Li4Pd3AuPb4 (C222)

This crystal was derived from NaAuPb (Fmmm; itself made from Na2Au by substitution) by replacing 75% of the Au by Pd in an ordered pattern, then replacing Na by Li.

Method
Structure relaxed by PBEsol in a DFT program. Relaxed separately: the machine-learned potential SevenNet-0.

Computing times, on virtual CPUs of a shared Intel Xeon (Granite Rapids) server
Method | k-points | One run
PBEsol | 5×5×6 | 2.8 min on 1 CPU
r2SCAN | 5×5×6 | 3.6 min on 1 CPU
SevenNet-0 | n/a | under 1 s on 1 CPU
One run is the wall time to compute the 12-atom cell from scratch, at fixed geometry with those k-points, plus any analysis of its bands, orbitals and charges, which differs between methods.

The density of states is a broadened average over interpolated bands, and can be 20% or more from the value at the Fermi level itself.

Structure
{"space_group": "C222 (No. 21)", "abc_angstrom": [9.129, 9.544, 5.609], "angles": [90, 90, 90], "sites": [["Li", "8l", 0.0672, 0.2512, 0.7482], ["Pd", "2b", 0, 0.5, 0], ["Pd", "2d", 0, 0, 0.5], ["Pd", "2c", 0, 0.5, 0.5], ["Au", "2a", 0, 0, 0], ["Pb", "8l", 0.2557, 0.0913, 0.2552]]}

Properties
Method | Formation energy (eV/atom) | Volume per atom (Å³) | Bulk modulus (GPa) | Density of states within 0.4 eV of E_F (states/eV per atom)
PBEsol | −0.329 | 20.36 | n/a | 0.32
SevenNet-0 | −0.305 | 21.51 | 42 | n/a

It has no band gap in PBEsol, and the states at the Fermi level are mainly Pb p and Pd d.

Stability
At 0 K, SevenNet-0 finds no imaginary vibration at the zone centre.